Relaxed structures: MgRu2B2

In MgRu2B2, every Mg atom was replaced by Li, Al or Zn. Each began in the structure of MgRu2B2, and the atoms and the lattice relaxed within its symmetry.

MgRu2B2 (P4/mbm), relaxed in vdW-DF3-opt2 (Quantum ESPRESSO):
{"group": "P4/mbm", "cell": {"a": 6.088, "c": 2.862}, "sites": [["B", "4g", 0.1204, 0.3796, 0], ["Mg", "2a", 0, 0, 0], ["Ru", "4h", 0.1602, 0.6602, 0.5]]}

MgRu2B2 (P4/mbm), relaxed in AM05 (VASP):
{"group": "P4/mbm", "cell": {"a": 6.06, "c": 2.841}, "sites": [["B", "4g", 0.1202, 0.3798, 0], ["Mg", "2a", 0, 0, 0], ["Ru", "4h", 0.16, 0.66, 0.5]]}

MgRu2B2 (P4/mbm), relaxed in r2SCAN+SOC (our DFT code):
{"group": "P4/mbm", "cell": {"a": 6.073, "c": 2.869}, "sites": [["B", "4g", 0.118, 0.382, 0], ["Mg", "2a", 0, 0, 0], ["Ru", "4h", 0.1605, 0.6605, 0.5]]}

MgRu2B2 (P4/mbm), relaxed in HSE03 (our DFT code):
{"group": "P4/mbm", "cell": {"a": 6.055, "c": 2.855}, "sites": [["B", "4g", 0.118, 0.382, 0], ["Mg", "2a", 0, 0, 0], ["Ru", "4h", 0.16, 0.66, 0.5]]}

MgRu2B2 (P4/mbm), relaxed in LDA (SIESTA):
{"group": "P4/mbm", "cell": {"a": 6.047, "c": 2.827}, "sites": [["B", "4g", 0.1218, 0.3782, 0], ["Mg", "2a", 0, 0, 0], ["Ru", "4h", 0.1598, 0.6598, 0.5]]}

LiRu2B2 (P4/mbm), relaxed in PBEsol (our DFT code):
{"group": "P4/mbm", "cell": {"a": 5.755, "c": 2.856}, "sites": [["B", "4g", 0.1193, 0.3807, 0], ["Li", "2a", 0, 0, 0], ["Ru", "4h", 0.1705, 0.6705, 0.5]]}

LiRu2B2 (P4/mbm), relaxed in AM05 (VASP):
{"group": "P4/mbm", "cell": {"a": 5.748, "c": 2.85}, "sites": [["B", "4g", 0.1193, 0.3807, 0], ["Li", "2a", 0, 0, 0], ["Ru", "4h", 0.1705, 0.6705, 0.5]]}

LiRu2B2 (P4/mbm), relaxed in r2SCAN+SOC (our DFT code):
{"group": "P4/mbm", "cell": {"a": 5.774, "c": 2.87}, "sites": [["B", "4g", 0.1183, 0.3817, 0], ["Li", "2a", 0, 0, 0], ["Ru", "4h", 0.1709, 0.6709, 0.5]]}

LiRu2B2 (P4/mbm), relaxed in HSE06 (our DFT code):
{"group": "P4/mbm", "cell": {"a": 5.745, "c": 2.854}, "sites": [["B", "4g", 0.1184, 0.3816, 0], ["Li", "2a", 0, 0, 0], ["Ru", "4h", 0.171, 0.671, 0.5]]}

AlRu2B2 (P4/mbm), relaxed in PBEsol (our DFT code):
{"group": "P4/mbm", "cell": {"a": 6.032, "c": 2.788}, "sites": [["Al", "2a", 0, 0, 0], ["B", "4g", 0.1208, 0.3792, 0], ["Ru", "4h", 0.1659, 0.6659, 0.5]]}

AlRu2B2 (P4/mbm), relaxed in vdW-DF3-opt2 (Quantum ESPRESSO):
{"group": "P4/mbm", "cell": {"a": 6.056, "c": 2.803}, "sites": [["Al", "2a", 0, 0, 0], ["B", "4g", 0.1207, 0.3793, 0], ["Ru", "4h", 0.1662, 0.6662, 0.5]]}

AlRu2B2 (P4/mbm), relaxed in AM05 (VASP):
{"group": "P4/mbm", "cell": {"a": 6.024, "c": 2.783}, "sites": [["Al", "2a", 0, 0, 0], ["B", "4g", 0.1207, 0.3793, 0], ["Ru", "4h", 0.166, 0.666, 0.5]]}

AlRu2B2 (P4/mbm), relaxed in r2SCAN+SOC (our DFT code):
{"group": "P4/mbm", "cell": {"a": 6.033, "c": 2.808}, "sites": [["Al", "2a", 0, 0, 0], ["B", "4g", 0.1184, 0.3816, 0], ["Ru", "4h", 0.1674, 0.6674, 0.5]]}

AlRu2B2 (P4/mbm), relaxed in HSE03 (our DFT code):
{"group": "P4/mbm", "cell": {"a": 6.017, "c": 2.793}, "sites": [["Al", "2a", 0, 0, 0], ["B", "4g", 0.1203, 0.3797, 0], ["Ru", "4h", 0.1651, 0.6651, 0.5]]}

AlRu2B2 (P4/mbm), relaxed in HSE06 (our DFT code):
{"group": "P4/mbm", "cell": {"a": 6.015, "c": 2.792}, "sites": [["Al", "2a", 0, 0, 0], ["B", "4g", 0.1211, 0.3789, 0], ["Ru", "4h", 0.1644, 0.6644, 0.5]]}

AlRu2B2 (P4/mbm), relaxed in LDA (SIESTA):
{"group": "P4/mbm", "cell": {"a": 6.018, "c": 2.771}, "sites": [["Al", "2a", 0, 0, 0], ["B", "4g", 0.123, 0.377, 0], ["Ru", "4h", 0.1648, 0.6648, 0.5]]}

ZnRu2B2 (P4/mbm), relaxed in PBEsol (our DFT code):
{"group": "P4/mbm", "cell": {"a": 6.0, "c": 2.808}, "sites": [["B", "4g", 0.1248, 0.3752, 0], ["Ru", "4h", 0.161, 0.661, 0.5], ["Zn", "2a", 0, 0, 0]]}

ZnRu2B2 (P4/mbm), relaxed in AM05 (VASP):
{"group": "P4/mbm", "cell": {"a": 5.992, "c": 2.804}, "sites": [["B", "4g", 0.1245, 0.3755, 0], ["Ru", "4h", 0.1611, 0.6611, 0.5], ["Zn", "2a", 0, 0, 0]]}

ZnRu2B2 (P4/mbm), relaxed in r2SCAN+SOC (our DFT code):
{"group": "P4/mbm", "cell": {"a": 6.009, "c": 2.831}, "sites": [["B", "4g", 0.1221, 0.3779, 0], ["Ru", "4h", 0.1617, 0.6617, 0.5], ["Zn", "2a", 0, 0, 0]]}

ZnRu2B2 (P4/mbm), relaxed in HSE06 (our DFT code):
{"group": "P4/mbm", "cell": {"a": 6.002, "c": 2.82}, "sites": [["B", "4g", 0.122, 0.378, 0], ["Ru", "4h", 0.1602, 0.6602, 0.5], ["Zn", "2a", 0, 0, 0]]}

ZnRu2B2 (P4/mbm), held on the lattice of MgRu2B2, relaxed in r2SCAN (our DFT code):
{"group": "P4/mbm", "cell": {"a": 6.073, "c": 2.87}, "sites": [["B", "4g", 0.1207, 0.3793, 0], ["Ru", "4h", 0.1609, 0.6609, 0.5], ["Zn", "2a", 0, 0, 0]]}

ZnRu2B2 (P4/mbm), held on the lattice of MgRu2B2, relaxed in PBEsol (our DFT code):
{"group": "P4/mbm", "cell": {"a": 6.067, "c": 2.846}, "sites": [["B", "4g", 0.1239, 0.3761, 0], ["Ru", "4h", 0.1601, 0.6601, 0.5], ["Zn", "2a", 0, 0, 0]]}

ZnRu2B2 (P4/mbm), held on the lattice of MgRu2B2, relaxed in AM05 (VASP):
{"group": "P4/mbm", "cell": {"a": 6.06, "c": 2.841}, "sites": [["B", "4g", 0.1236, 0.3764, 0], ["Ru", "4h", 0.1602, 0.6602, 0.5], ["Zn", "2a", 0, 0, 0]]}

ZnRu2B2 (P4/mbm), held on the lattice of MgRu2B2, relaxed in r2SCAN+SOC (our DFT code):
{"group": "P4/mbm", "cell": {"a": 6.073, "c": 2.869}, "sites": [["B", "4g", 0.1208, 0.3792, 0], ["Ru", "4h", 0.1608, 0.6608, 0.5], ["Zn", "2a", 0, 0, 0]]}

ZnRu2B2 (P4/mbm), held on the lattice of MgRu2B2, relaxed in HSE06 (our DFT code):
{"group": "P4/mbm", "cell": {"a": 6.051, "c": 2.853}, "sites": [["B", "4g", 0.1207, 0.3793, 0], ["Ru", "4h", 0.1596, 0.6596, 0.5], ["Zn", "2a", 0, 0, 0]]}
